Relaxed structures: AgBiSCl2

In AgBiSCl2, every S atom was replaced by O, Se or Te. Each began in the structure of AgBiSCl2, and the atoms and the lattice relaxed within its symmetry.

AgBiSCl2 (Cmcm), relaxed in rev-vdW-DF2 (VASP):
{"group": "Cmcm", "cell": {"a": 4.012, "b": 13.691, "c": 8.713}, "sites": [["Ag", "4a", 0, 0, 0], ["Bi", "4c", 0, 0.2871, 0.75], ["Cl", "8f", 0, 0.3425, 0.0641], ["S", "4c", 0, 0.081, 0.25]]}

AgBiTeCl2 (Cmcm), unstable to distortion according to a learned potential, relaxed in rev-vdW-DF2 (VASP):
{"group": "Cmcm", "cell": {"a": 4.217, "b": 14.65, "c": 9.085}, "sites": [["Ag", "4a", 0, 0, 0], ["Bi", "4c", 0, 0.2669, 0.75], ["Cl", "8f", 0, 0.3335, 0.0627], ["Te", "4c", 0, 0.0884, 0.25]]}

AgBiSeCl2 (Cmcm), held on the lattice of AgBiSCl2, relaxed in rev-vdW-DF2 (VASP):
{"group": "Cmcm", "cell": {"a": 4.01, "b": 13.692, "c": 8.71}, "sites": [["Ag", "4a", 0, 0, 0], ["Bi", "4c", 0, 0.2736, 0.75], ["Cl", "8f", 0, 0.3419, 0.0639], ["Se", "4c", 0, 0.0852, 0.25]]}
